Relaxed structures: CoPdNi

Films of CoPdNi with (11-20) faces were cut to different thicknesses. Each has the bulk's composition, and bare surfaces. The in-plane lattice was held at the bulk's, and all atoms relaxed.

The (11-20) surface of CoPdNi (P3m1), 3.9 Å film, spin-polarized, relaxed in PBEsol (VASP):
9
Lattice="6.1941 0 0 0 4.4873 0 0 0 15.5895" pbc="T T F"
Pd 4.101 3.743 6.439
Co 1.986 0.761 6.703
Ni 0.104 2.225 6.663
Pd 4.144 1.499 7.795
Co 2.03 3.019 7.795
Ni 0.026 4.459 7.795
Co 1.986 0.761 8.887
Ni 0.104 2.225 8.927
Pd 4.101 3.743 9.151

The (11-20) surface of CoPdNi (P3m1), 5.2 Å film, spin-polarized, relaxed in PBEsol (VASP):
12
Lattice="6.1941 0 0 0 4.4873 0 0 0 16.8843" pbc="T T F"
Pd 4.079 3.741 6.385
Ni 0.098 2.209 6.746
Co 1.999 0.785 6.787
Pd 4.147 1.489 7.742
Ni 0.05 4.455 7.721
Co 2.015 3.025 7.773
Co 2.015 0.782 9.111
Pd 4.147 3.733 9.142
Ni 0.05 2.212 9.164
Co 1.999 3.029 10.098
Ni 0.098 4.453 10.138
Pd 4.079 1.497 10.499

The (11-20) surface of CoPdNi (P3m1), 6.5 Å film, spin-polarized, relaxed in PBEsol (VASP):
15
Lattice="6.1941 0 0 0 4.4873 0 0 0 18.1791" pbc="T T F"
Pd 4.09 3.741 6.389
Ni 0.113 2.232 6.742
Co 1.99 0.753 6.777
Pd 4.138 1.498 7.697
Co 2.015 3.016 7.828
Ni 0.045 4.472 7.782
Co 1.969 0.745 9.09
Ni 0.087 2.234 9.09
Pd 4.133 3.74 9.09
Co 2.015 3.016 10.351
Ni 0.045 4.472 10.397
Pd 4.138 1.498 10.482
Co 1.99 0.753 11.402
Ni 0.113 2.232 11.437
Pd 4.09 3.741 11.79
